Relaxed structures: MgWO4

Biaxial strain was applied to MgWO4 in the (001) plane. Positive strain is tensile. The atoms and the rest of the lattice relaxed, so that the only stress is the imposed one.

MgWO4 (P2/c), relaxed in SCAN+rVV10 (VASP):
{"group": "P2/c", "cell": {"a": 4.657, "b": 5.656, "c": 4.916, "beta": 90.41}, "sites": [["Mg", "2e", 0, 0.1695, 0.75], ["O", "4g", 0.2415, 0.1211, 0.0983], ["O", "4g", 0.2823, 0.3921, 0.565], ["W", "2f", 0.5, 0.3171, 0.25]]}

MgWO4 (P2/c), -2% biaxial strain in the (001) plane, relaxed in HSE06 (our DFT code):
{"group": "P2/c", "cell": {"a": 4.597, "b": 5.571, "c": 4.985, "beta": 90.79}, "sites": [["Mg", "2e", 0, 0.1698, 0.75], ["O", "4g", 0.242, 0.122, 0.1003], ["O", "4g", 0.2825, 0.3914, 0.5612], ["W", "2f", 0.5, 0.3198, 0.25]]}

MgWO4 (P2/c), -2% biaxial strain in the (001) plane, relaxed in PBEsol (our DFT code):
{"group": "P2/c", "cell": {"a": 4.598, "b": 5.57, "c": 4.992, "beta": 90.76}, "sites": [["Mg", "2e", 0, 0.1693, 0.75], ["O", "4g", 0.2407, 0.1202, 0.0994], ["O", "4g", 0.2811, 0.3919, 0.562], ["W", "2f", 0.5, 0.3202, 0.25]]}

MgWO4 (P2/c), -2% biaxial strain in the (001) plane, relaxed in r2SCAN (our DFT code):
{"group": "P2/c", "cell": {"a": 4.591, "b": 5.573, "c": 4.991, "beta": 90.66}, "sites": [["Mg", "2e", 0, 0.1687, 0.75], ["O", "4g", 0.2413, 0.1204, 0.0987], ["O", "4g", 0.2807, 0.3912, 0.5617], ["W", "2f", 0.5, 0.319, 0.25]]}

MgWO4 (P2/c), -2% biaxial strain in the (001) plane, relaxed in SCAN+rVV10 (VASP):
{"group": "P2/c", "cell": {"a": 4.564, "b": 5.543, "c": 4.984, "beta": 90.58}, "sites": [["Mg", "2e", 0, 0.1675, 0.75], ["O", "4g", 0.2401, 0.1186, 0.0969], ["O", "4g", 0.2789, 0.3911, 0.5629], ["W", "2f", 0.5, 0.3187, 0.25]]}

MgWO4 (P2/c), -1% biaxial strain in the (001) plane, relaxed in HSE06 (our DFT code):
{"group": "P2/c", "cell": {"a": 4.644, "b": 5.628, "c": 4.951, "beta": 90.72}, "sites": [["Mg", "2e", 0, 0.1711, 0.75], ["O", "4g", 0.2428, 0.1233, 0.1006], ["O", "4g", 0.2841, 0.3921, 0.562], ["W", "2f", 0.5, 0.319, 0.25]]}

MgWO4 (P2/c), -1% biaxial strain in the (001) plane, relaxed in PBEsol (our DFT code):
{"group": "P2/c", "cell": {"a": 4.645, "b": 5.626, "c": 4.956, "beta": 90.65}, "sites": [["Mg", "2e", 0, 0.1703, 0.75], ["O", "4g", 0.2415, 0.1214, 0.0999], ["O", "4g", 0.2828, 0.3926, 0.5632], ["W", "2f", 0.5, 0.3193, 0.25]]}

MgWO4 (P2/c), -1% biaxial strain in the (001) plane, relaxed in r2SCAN (our DFT code):
{"group": "P2/c", "cell": {"a": 4.638, "b": 5.629, "c": 4.956, "beta": 90.57}, "sites": [["Mg", "2e", 0, 0.1699, 0.75], ["O", "4g", 0.2421, 0.1216, 0.0992], ["O", "4g", 0.2824, 0.3919, 0.5626], ["W", "2f", 0.5, 0.3181, 0.25]]}

MgWO4 (P2/c), -1% biaxial strain in the (001) plane, relaxed in SCAN+rVV10 (VASP):
{"group": "P2/c", "cell": {"a": 4.611, "b": 5.6, "c": 4.95, "beta": 90.48}, "sites": [["Mg", "2e", 0, 0.1684, 0.75], ["O", "4g", 0.2408, 0.1198, 0.0977], ["O", "4g", 0.2806, 0.3916, 0.5641], ["W", "2f", 0.5, 0.3179, 0.25]]}

MgWO4 (P2/c), +1% biaxial strain in the (001) plane, relaxed in SCAN+rVV10 (VASP):
{"group": "P2/c", "cell": {"a": 4.704, "b": 5.713, "c": 4.883, "beta": 90.35}, "sites": [["Mg", "2e", 0, 0.1711, 0.75], ["O", "4g", 0.2424, 0.1222, 0.0986], ["O", "4g", 0.284, 0.3927, 0.5658], ["W", "2f", 0.5, 0.3162, 0.25]]}

MgWO4 (P2/c), +2% biaxial strain in the (001) plane, relaxed in HSE06 (our DFT code):
{"group": "P2/c", "cell": {"a": 4.784, "b": 5.798, "c": 4.856, "beta": 90.73}, "sites": [["Mg", "2e", 0, 0.1782, 0.75], ["O", "4g", 0.246, 0.1281, 0.1], ["O", "4g", 0.2886, 0.3942, 0.5634], ["W", "2f", 0.5, 0.3173, 0.25]]}

MgWO4 (P2/c), +2% biaxial strain in the (001) plane, relaxed in PBEsol (our DFT code):
{"group": "P2/c", "cell": {"a": 4.786, "b": 5.797, "c": 4.856, "beta": 90.5}, "sites": [["Mg", "2e", 0, 0.1756, 0.75], ["O", "4g", 0.2443, 0.1259, 0.1006], ["O", "4g", 0.2877, 0.3948, 0.5656], ["W", "2f", 0.5, 0.3173, 0.25]]}

MgWO4 (P2/c), +2% biaxial strain in the (001) plane, relaxed in r2SCAN (our DFT code):
{"group": "P2/c", "cell": {"a": 4.778, "b": 5.8, "c": 4.859, "beta": 90.46}, "sites": [["Mg", "2e", 0, 0.1755, 0.75], ["O", "4g", 0.245, 0.1258, 0.0995], ["O", "4g", 0.2871, 0.3939, 0.5644], ["W", "2f", 0.5, 0.316, 0.25]]}

MgWO4 (P2/c), +2% biaxial strain in the (001) plane, relaxed in SCAN+rVV10 (VASP):
{"group": "P2/c", "cell": {"a": 4.75, "b": 5.769, "c": 4.848, "beta": 90.32}, "sites": [["Mg", "2e", 0, 0.1732, 0.75], ["O", "4g", 0.2434, 0.1234, 0.0987], ["O", "4g", 0.2856, 0.3934, 0.5664], ["W", "2f", 0.5, 0.3152, 0.25]]}

MgWO4 (P2/c), +2% biaxial strain in the (001) plane, other dimensions held, relaxed in HSE06 (our DFT code):
{"group": "P2/c", "cell": {"a": 4.785, "b": 5.798, "c": 4.918, "beta": 90.68}, "sites": [["Mg", "2e", 0, 0.1772, 0.75], ["O", "4g", 0.2461, 0.1293, 0.1015], ["O", "4g", 0.2894, 0.3933, 0.5622], ["W", "2f", 0.5, 0.3185, 0.25]]}

MgWO4 (P2/c), +2% biaxial strain in the (001) plane, other dimensions held, relaxed in PBEsol (our DFT code):
{"group": "P2/c", "cell": {"a": 4.786, "b": 5.797, "c": 4.921, "beta": 90.58}, "sites": [["Mg", "2e", 0, 0.1748, 0.75], ["O", "4g", 0.2442, 0.1273, 0.1018], ["O", "4g", 0.2886, 0.3937, 0.5641], ["W", "2f", 0.5, 0.3189, 0.25]]}

MgWO4 (P2/c), +2% biaxial strain in the (001) plane, other dimensions held, relaxed in r2SCAN (our DFT code):
{"group": "P2/c", "cell": {"a": 4.779, "b": 5.8, "c": 4.923, "beta": 90.52}, "sites": [["Mg", "2e", 0, 0.1748, 0.75], ["O", "4g", 0.245, 0.1272, 0.1007], ["O", "4g", 0.2879, 0.3929, 0.563], ["W", "2f", 0.5, 0.3175, 0.25]]}

MgWO4 (P2/c), +2% biaxial strain in the (001) plane, other dimensions held, relaxed in SCAN+rVV10 (VASP):
{"group": "P2/c", "cell": {"a": 4.75, "b": 5.769, "c": 4.916, "beta": 90.42}, "sites": [["Mg", "2e", 0, 0.1724, 0.75], ["O", "4g", 0.2433, 0.1249, 0.0999], ["O", "4g", 0.2864, 0.3923, 0.5648], ["W", "2f", 0.5, 0.3168, 0.25]]}
